Relaxed structures: Mo2ZnC

In Mo2ZnC, every Mo atom was replaced by Ta or W. Each began in the structure of Mo2ZnC, and the atoms and the lattice relaxed within its symmetry.

Mo2ZnC (R-3m), relaxed in TM (VASP):
{"group": "R-3m", "cell": {"a": 3.002, "c": 20.191}, "sites": [["C", "3b", 0, 0, 0.5], ["Mo", "6c", 0, 0, 0.2248], ["Zn", "3a", 0, 0, 0]]}

Mo2ZnC (R-3m), relaxed in r2SCAN+SOC (our DFT code):
{"group": "R-3m", "cell": {"a": 3.028, "c": 20.082}, "sites": [["C", "3b", 0, 0, 0.5], ["Mo", "6c", 0, 0, 0.2243], ["Zn", "3a", 0, 0, 0]]}

Mo2ZnC (R-3m), relaxed in HSE06 (our DFT code):
{"group": "R-3m", "cell": {"a": 3.021, "c": 20.112}, "sites": [["C", "3b", 0, 0, 0.5], ["Mo", "6c", 0, 0, 0.2229], ["Zn", "3a", 0, 0, 0]]}

Mo2ZnC (R-3m), relaxed in HSEsol+SOC (our DFT code):
{"group": "R-3m", "cell": {"a": 3.003, "c": 19.919}, "sites": [["C", "3b", 0, 0, 0.5], ["Mo", "6c", 0, 0, 0.2234], ["Zn", "3a", 0, 0, 0]]}

Mo2ZnC (R-3m), relaxed in rev-vdW-DF2 (CP2K):
{"group": "R-3m", "cell": {"a": 3.041, "c": 20.194}, "sites": [["C", "3b", 0, 0, 0.5], ["Mo", "6c", 0, 0, 0.2247], ["Zn", "3a", 0, 0, 0]]}

Ta2ZnC (R-3m), relaxed in PBEsol (our DFT code):
{"group": "R-3m", "cell": {"a": 3.08, "c": 20.425}, "sites": [["C", "3b", 0, 0, 0.5], ["Ta", "6c", 0, 0, 0.2264], ["Zn", "3a", 0, 0, 0]]}

Ta2ZnC (R-3m), relaxed in TM (VASP):
{"group": "R-3m", "cell": {"a": 3.08, "c": 20.539}, "sites": [["C", "3b", 0, 0, 0.5], ["Ta", "6c", 0, 0, 0.2264], ["Zn", "3a", 0, 0, 0]]}

Ta2ZnC (R-3m), relaxed in r2SCAN+SOC (our DFT code):
{"group": "R-3m", "cell": {"a": 3.089, "c": 20.592}, "sites": [["C", "3b", 0, 0, 0.5], ["Ta", "6c", 0, 0, 0.2263], ["Zn", "3a", 0, 0, 0]]}

Ta2ZnC (R-3m), relaxed in HSE06 (our DFT code):
{"group": "R-3m", "cell": {"a": 3.084, "c": 20.794}, "sites": [["C", "3b", 0, 0, 0.5], ["Ta", "6c", 0, 0, 0.2255], ["Zn", "3a", 0, 0, 0]]}

Ta2ZnC (R-3m), relaxed in HSEsol+SOC (our DFT code):
{"group": "R-3m", "cell": {"a": 3.067, "c": 20.587}, "sites": [["C", "3b", 0, 0, 0.5], ["Ta", "6c", 0, 0, 0.2258], ["Zn", "3a", 0, 0, 0]]}

Ta2ZnC (R-3m), relaxed in rev-vdW-DF2 (CP2K):
{"group": "R-3m", "cell": {"a": 3.095, "c": 20.602}, "sites": [["C", "3b", 0, 0, 0.5], ["Ta", "6c", 0, 0, 0.2262], ["Zn", "3a", 0, 0, 0]]}

W2ZnC (R-3m), relaxed in HSEsol+SOC (our DFT code):
{"group": "R-3m", "cell": {"a": 2.879, "c": 21.322}, "sites": [["C", "3b", 0, 0, 0.5], ["W", "6c", 0, 0, 0.2275], ["Zn", "3a", 0, 0, 0]]}

Ta2ZnC (R-3m), held on the lattice of Mo2ZnC, relaxed in r2SCAN (our DFT code):
{"group": "R-3m", "cell": {"a": 3.028, "c": 20.082}, "sites": [["C", "3b", 0, 0, 0.5], ["Ta", "6c", 0, 0, 0.2278], ["Zn", "3a", 0, 0, 0]]}

Ta2ZnC (R-3m), held on the lattice of Mo2ZnC, relaxed in PBEsol (our DFT code):
{"group": "R-3m", "cell": {"a": 3.007, "c": 19.985}, "sites": [["C", "3b", 0, 0, 0.5], ["Ta", "6c", 0, 0, 0.2279], ["Zn", "3a", 0, 0, 0]]}

Ta2ZnC (R-3m), held on the lattice of Mo2ZnC, relaxed in HSEsol+SOC (our DFT code):
{"group": "R-3m", "cell": {"a": 3.002, "c": 19.929}, "sites": [["C", "3b", 0, 0, 0.5], ["Ta", "6c", 0, 0, 0.2275], ["Zn", "3a", 0, 0, 0]]}
